Relaxed structures: Ba2Ag4Zn3Ga

In Ba2Ag4Zn3Ga, one Ag atom in 12 (site 1 of 3) was replaced by Li or Pt. All runs used one cell of 30 atoms, in which the atoms and the lattice relaxed.

Ba2Ag4Zn3Ga (C222), relaxed in r2SCAN:
{"group": "C222", "cell": {"a": 6.63, "b": 6.787, "c": 10.349}, "sites": [["Ag", "2a", 0, 0, 0], ["Ag", "2b", 0, 0.5, 0], ["Ag", "4k", 0.25, 0.25, 0.3782], ["Ba", "4k", 0.25, 0.25, 0.7512], ["Ga", "2d", 0, 0, 0.5], ["Zn", "2c", 0, 0.5, 0.5], ["Zn", "4k", 0.25, 0.25, 0.1193]]}

Ba2Ag4Zn3Ga (C222), relaxed in PBEsol:
{"group": "C222", "cell": {"a": 6.542, "b": 6.69, "c": 10.24}, "sites": [["Ag", "2a", 0, 0, 0], ["Ag", "2b", 0, 0.5, 0], ["Ag", "4k", 0.25, 0.25, 0.3776], ["Ba", "4k", 0.25, 0.25, 0.7514], ["Ga", "2d", 0, 0, 0.5], ["Zn", "2c", 0, 0.5, 0.5], ["Zn", "4k", 0.25, 0.25, 0.1204]]}

Li substituting for Ag (site 1 of 3) in Ba2Ag4Zn3Ga (C222), 1 in 12, relaxed in r2SCAN:
{"group": "C222", "cell": {"a": 6.615, "b": 20.54, "c": 10.298}, "sites": [["Ag", "2b", 0, 0.5, 0], ["Ag", "4g", 0, 0.1646, 0], ["Ag", "4g", 0, 0.331, 0], ["Ag", "4k", 0.25, 0.25, 0.6204], ["Ag", "8l", 0.2492, 0.0829, 0.3776], ["Ba", "4k", 0.25, 0.25, 0.2503], ["Ba", "8l", 0.2494, 0.416, 0.7507], ["Ga", "2d", 0, 0, 0.5], ["Ga", "4h", 0, 0.3343, 0.5], ["Li", "2a", 0, 0, 0], ["Zn", "2c", 0, 0.5, 0.5], ["Zn", "4h", 0, 0.1663, 0.5], ["Zn", "4k", 0.25, 0.25, 0.8807], ["Zn", "8l", 0.2457, 0.4159, 0.1181]]}

Li substituting for Ag (site 1 of 3) in Ba2Ag4Zn3Ga (C222), 1 in 12, relaxed in PBEsol:
{"group": "C222", "cell": {"a": 6.522, "b": 20.226, "c": 10.208}, "sites": [["Ag", "2b", 0, 0.5, 0], ["Ag", "4g", 0, 0.1652, 0], ["Ag", "4g", 0, 0.3312, 0], ["Ag", "4k", 0.25, 0.25, 0.6207], ["Ag", "8l", 0.2489, 0.0828, 0.3769], ["Ba", "4k", 0.25, 0.25, 0.2503], ["Ba", "8l", 0.249, 0.4159, 0.7506], ["Ga", "2d", 0, 0, 0.5], ["Ga", "4h", 0, 0.3344, 0.5], ["Li", "2a", 0, 0, 0], ["Zn", "2c", 0, 0.5, 0.5], ["Zn", "4h", 0, 0.1662, 0.5], ["Zn", "4k", 0.25, 0.25, 0.8789], ["Zn", "8l", 0.2463, 0.416, 0.1194]]}

Pt substituting for Ag (site 1 of 3) in Ba2Ag4Zn3Ga (C222), 1 in 12, relaxed in r2SCAN:
30
Lattice="4.644 -4.6447 -0.0001 -0.0003 -0.0004 -10.3285 9.5389 4.8956 0.0005" pbc="T T T"
Ag 7.03 -2.23 -10.317
Ag 4.671 0.039 -10.318
Ag 9.491 0.22 -10.316
Pt 14.179 0.252 -10.318
Ag 7.113 2.493 -10.316
Ag 11.838 2.586 -10.318
Zn 2.256 0.048 -9.11
Zn 7.079 0.131 -9.101
Zn 11.912 0.22 -9.122
Ba 4.658 -2.305 -7.772
Ba 9.397 -2.193 -7.781
Ba 9.495 2.566 -7.771
Ag 2.359 0.054 -6.41
Ag 7.081 0.136 -6.43
Ag 11.795 0.211 -6.423
Zn 7.038 -2.218 -5.151
Ga 4.729 0.098 -5.154
Ga 9.433 0.159 -5.154
Ga 14.164 0.257 -5.153
Zn 7.108 2.494 -5.153
Zn 11.844 2.575 -5.154
Ag 4.67 -2.266 -3.887
Ag 9.396 -2.193 -3.874
Ag 9.477 2.526 -3.892
Ba 2.32 0.037 -2.538
Ba 7.078 0.133 -2.525
Ba 11.831 0.227 -2.533
Zn 4.663 -2.379 -1.19
Zn 9.394 -2.192 -1.201
Zn 9.479 2.635 -1.194
